Relaxed structures: TaWMo2Se8

In TaWMo2Se8, one Mo atom in 6 was replaced by Cr, Hf or Bi. All runs used one cell of 36 atoms, in which the atoms and the lattice relaxed.

TaWMo2Se8 (P-6m2), relaxed in r2SCAN+rVV10 (VASP):
{"group": "P-6m2", "cell": {"a": 3.346, "c": 26.128}, "sites": [["Mo", "2h", "1/3", "2/3", 0.2504], ["Se", "2g", 0, 0, 0.1874], ["Se", "2g", 0, 0, 0.3135], ["Se", "2h", "1/3", "2/3", 0.0651], ["Se", "2h", "1/3", "2/3", 0.4368], ["Ta", "1a", 0, 0, 0], ["W", "1b", 0, 0, 0.5]]}

TaWMo2Se8 (P-6m2), relaxed in rev-vdW-DF2 (VASP):
{"group": "P-6m2", "cell": {"a": 3.341, "c": 26.017}, "sites": [["Mo", "2i", "2/3", "1/3", 0.2504], ["Se", "2g", 0, 0, 0.1864], ["Se", "2g", 0, 0, 0.3143], ["Se", "2i", "2/3", "1/3", 0.0661], ["Se", "2i", "2/3", "1/3", 0.4357], ["Ta", "1a", 0, 0, 0], ["W", "1b", 0, 0, 0.5]]}

Cr substituting for Mo in TaWMo2Se8 (P-6m2), 1 in 6, relaxed in r2SCAN+rVV10 (VASP):
{"group": "P31m", "cell": {"a": 5.784, "c": 26.093}, "sites": [["Cr", "1a", 0, 0, 0.2503], ["Mo", "1a", 0, 0, 0.7497], ["Mo", "2b", "1/3", "2/3", 0.2503], ["Mo", "2b", "1/3", "2/3", 0.7497], ["Se", "1a", 0, 0, 0.0659], ["Se", "1a", 0, 0, 0.4359], ["Se", "1a", 0, 0, 0.5627], ["Se", "1a", 0, 0, 0.9355], ["Se", "2b", "1/3", "2/3", 0.0661], ["Se", "2b", "1/3", "2/3", 0.4357], ["Se", "2b", "1/3", "2/3", 0.5627], ["Se", "2b", "1/3", "2/3", 0.9355], ["Se", "3c", 0, 0.6667, 0.8129], ["Se", "3c", 0, 0.6667, 0.6865], ["Se", "3c", 0, 0.6778, 0.1889], ["Se", "3c", 0, 0.6779, 0.3118], ["Ta", "3c", 0, 0.6666, 0.0008], ["W", "3c", 0, 0.6665, 0.4992]]}

Cr substituting for Mo in TaWMo2Se8 (P-6m2), 1 in 6, relaxed in rev-vdW-DF2 (VASP):
{"group": "P31m", "cell": {"a": 5.775, "c": 25.922}, "sites": [["Cr", "1a", 0, 0, 0.2502], ["Mo", "1a", 0, 0, 0.7498], ["Mo", "2b", "1/3", "2/3", 0.2502], ["Mo", "2b", "1/3", "2/3", 0.7498], ["Se", "1a", 0, 0, 0.067], ["Se", "1a", 0, 0, 0.4348], ["Se", "1a", 0, 0, 0.5639], ["Se", "1a", 0, 0, 0.9343], ["Se", "2b", "1/3", "2/3", 0.0673], ["Se", "2b", "1/3", "2/3", 0.4345], ["Se", "2b", "1/3", "2/3", 0.5639], ["Se", "2b", "1/3", "2/3", 0.9343], ["Se", "3c", 0, 0.6667, 0.8141], ["Se", "3c", 0, 0.6667, 0.6855], ["Se", "3c", 0, 0.6779, 0.1877], ["Se", "3c", 0, 0.678, 0.3127], ["Ta", "3c", 0, 0.6666, 0.0008], ["W", "3c", 0, 0.6664, 0.4993]]}

Hf substituting for Mo in TaWMo2Se8 (P-6m2), 1 in 6, relaxed in r2SCAN+rVV10 (VASP):
{"group": "P31m", "cell": {"a": 5.845, "c": 26.055}, "sites": [["Hf", "1a", 0, 0, 0.2508], ["Mo", "1a", 0, 0, 0.7494], ["Mo", "2b", "1/3", "2/3", 0.2509], ["Mo", "2b", "1/3", "2/3", 0.7494], ["Se", "1a", 0, 0, 0.0647], ["Se", "1a", 0, 0, 0.4369], ["Se", "1a", 0, 0, 0.5631], ["Se", "1a", 0, 0, 0.9348], ["Se", "2b", "1/3", "2/3", 0.0646], ["Se", "2b", "1/3", "2/3", 0.437], ["Se", "2b", "1/3", "2/3", 0.5631], ["Se", "2b", "1/3", "2/3", 0.9348], ["Se", "3c", 0, 0.6521, 0.1867], ["Se", "3c", 0, 0.6529, 0.315], ["Se", "3c", 0, 0.6667, 0.8123], ["Se", "3c", 0, "2/3", 0.6866], ["Ta", "3c", 0, 0.6668, 0.9998], ["W", "3c", 0, 0.6667, 0.5]]}

Hf substituting for Mo in TaWMo2Se8 (P-6m2), 1 in 6, relaxed in rev-vdW-DF2 (VASP):
{"group": "P31m", "cell": {"a": 5.833, "c": 25.896}, "sites": [["Hf", "1a", 0, 0, 0.2507], ["Mo", "1a", 0, 0, 0.7496], ["Mo", "2b", "1/3", "2/3", 0.2508], ["Mo", "2b", "1/3", "2/3", 0.7496], ["Se", "1a", 0, 0, 0.0658], ["Se", "1a", 0, 0, 0.4357], ["Se", "1a", 0, 0, 0.5642], ["Se", "1a", 0, 0, 0.9336], ["Se", "2b", "1/3", "2/3", 0.0657], ["Se", "2b", "1/3", "2/3", 0.4358], ["Se", "2b", "1/3", "2/3", 0.5642], ["Se", "2b", "1/3", "2/3", 0.9335], ["Se", "3c", 0, 0.6524, 0.1854], ["Se", "3c", 0, 0.6531, 0.3161], ["Se", "3c", 0, 0.6666, 0.8135], ["Se", "3c", 0, 0.6667, 0.6857], ["Ta", "3c", 0, 0.6666, 0.9997], ["W", "3c", 0, 0.6667, 0.5]]}

Bi substituting for Mo in TaWMo2Se8 (P-6m2), 1 in 6, relaxed in r2SCAN+rVV10 (VASP):
{"group": "P31m", "cell": {"a": 5.906, "c": 26.007}, "sites": [["Bi", "1a", 0, 0, 0.2499], ["Mo", "1a", 0, 0, 0.7496], ["Mo", "2b", "1/3", "2/3", 0.2504], ["Mo", "2b", "1/3", "2/3", 0.7495], ["Se", "1a", 0, 0, 0.0641], ["Se", "1a", 0, 0, 0.438], ["Se", "1a", 0, 0, 0.5637], ["Se", "1a", 0, 0, 0.9347], ["Se", "2b", "1/3", "2/3", 0.0636], ["Se", "2b", "1/3", "2/3", 0.4384], ["Se", "2b", "1/3", "2/3", 0.5637], ["Se", "2b", "1/3", "2/3", 0.9346], ["Se", "3c", 0, 0.6196, 0.1841], ["Se", "3c", 0, 0.6212, 0.3165], ["Se", "3c", 0, 0.6667, 0.8121], ["Se", "3c", 0, 0.6667, 0.687], ["Ta", "3c", 0, 0.6669, 0.9992], ["W", "3c", 0, 0.6668, 0.501]]}

Bi substituting for Mo in TaWMo2Se8 (P-6m2), 1 in 6, relaxed in rev-vdW-DF2 (VASP):
{"group": "P31m", "cell": {"a": 5.894, "c": 25.837}, "sites": [["Bi", "1a", 0, 0, 0.2497], ["Mo", "1a", 0, 0, 0.7499], ["Mo", "2b", "1/3", "2/3", 0.2498], ["Mo", "2b", "1/3", "2/3", 0.7499], ["Se", "1a", 0, 0, 0.0655], ["Se", "1a", 0, 0, 0.4367], ["Se", "1a", 0, 0, 0.5648], ["Se", "1a", 0, 0, 0.9337], ["Se", "2b", "1/3", "2/3", 0.0649], ["Se", "2b", "1/3", "2/3", 0.4372], ["Se", "2b", "1/3", "2/3", 0.5648], ["Se", "2b", "1/3", "2/3", 0.9336], ["Se", "3c", 0, 0.6185, 0.1822], ["Se", "3c", 0, 0.6196, 0.3175], ["Se", "3c", 0, 0.6666, 0.8135], ["Se", "3c", 0, 0.6667, 0.6863], ["Ta", "3c", 0, 0.667, 0.9994], ["W", "3c", 0, 0.6669, 0.5009]]}
